Relaxed structures: W3MoS4Se4

One point defect at a time was put into W3MoS4Se4: Se-on-S antisite (site 1 of 2); Se vacancy (next to 1 Mo and 2 W); W vacancy (site 1 of 3). The perfect cell has 24 atoms. Its lattice was held, and the atoms relaxed.

W3MoS4Se4 (Pmm2), relaxed in PBE+D3(BJ) (VASP):
{"group": "Pmm2", "cell": {"a": 3.213, "b": 12.458, "c": 5.565}, "sites": [["Mo", "1b", 0, 0.5, 0.6675], ["S", "2g", 0, 0.1248, 0.6666], ["S", "2h", 0.5, 0.1248, 0.1666], ["Se", "2g", 0, 0.3631, 0.334], ["Se", "2h", 0.5, 0.3631, 0.8328], ["W", "1a", 0, 0, 0.3333], ["W", "1c", 0.5, 0, 0.8333], ["W", "1d", 0.5, 0.5, 0.1659]]}

A neutral Se-on-S antisite (site 1 of 2) in W3MoS4Se4 (Pmm2), 24-atom cell, relaxed in PBE+D3(BJ) (VASP):
24
Lattice="-6.4258 0 0 3.2129 0 5.5653 0 12.4581 0" pbc="T T T"
W -4.819 0.025 0.928
W -1.606 0.027 0.944
Se -4.819 4.511 0.93
Se -1.606 4.513 0.928
Se -4.819 7.926 0.93
Se -1.606 7.921 0.935
Mo -3.214 6.217 1.849
Mo 0.002 6.217 1.849
S -3.216 1.584 1.854
S 0.003 1.584 1.854
S -3.213 10.93 1.856
S 0 10.93 1.856
W -3.199 0.027 3.703
W -0.014 0.027 3.703
Se -3.214 4.514 3.707
Se 0.001 4.514 3.707
Se -3.208 7.92 3.703
Se -0.004 7.92 3.703
S -1.606 1.584 4.642
S 1.606 1.555 4.639
W -1.606 6.216 4.644
W 1.606 6.221 4.642
Se 1.606 10.768 4.639
S -1.606 10.93 4.638

A neutral Se vacancy (next to 1 Mo and 2 W) in W3MoS4Se4 (Pmm2), 24-atom cell, relaxed in PBE+D3(BJ) (VASP):
23
Lattice="-6.4258 0 0 3.2129 0 5.5653 0 12.4581 0" pbc="T T T"
W -4.819 0.012 0.927
W -1.606 0.012 0.927
Se -4.813 4.519 0.927
Se -1.613 4.519 0.927
Se -4.85 7.89 0.917
Se -1.576 7.89 0.917
Mo -3.213 6.211 1.848
S -3.213 1.566 1.854
S 0 1.566 1.858
Mo 0 6.218 1.937
S -3.213 10.914 1.854
S 0 10.914 1.852
W -3.213 0.011 3.709
W 0 0.007 3.709
Se -3.213 4.527 3.71
Se -3.213 7.891 3.741
Se 0 7.986 3.706
S -1.603 1.565 4.634
S 1.603 1.565 4.634
W -1.53 6.224 4.606
W 1.53 6.224 4.606
S -1.608 10.913 4.638
S 1.608 10.913 4.638

A neutral W vacancy (site 1 of 3) in W3MoS4Se4 (Pmm2), 24-atom cell, spin-polarized, relaxed in PBE+D3(BJ) (VASP):
{"group": "Amm2", "cell": {"a": 12.458, "b": 6.426, "c": 11.131}, "sites": [["Mo", "2b", 0.5, 0, 0.1662], ["Mo", "2b", 0.5, 0, 0.6661], ["S", "4c", 0.1209, 0, 0.6668], ["S", "4c", 0.1244, 0, 0.1637], ["S", "8f", 0.1244, 0.2455, 0.9183], ["Se", "4c", 0.3629, 0, 0.8329], ["Se", "4c", 0.363, 0, 0.3329], ["Se", "8f", 0.3628, 0.2499, 0.5835], ["W", "2a", 0, 0, 0.8407], ["W", "4d", 0, 0.2391, 0.0798], ["W", "4e", 0.5, 0.2499, 0.417]]}
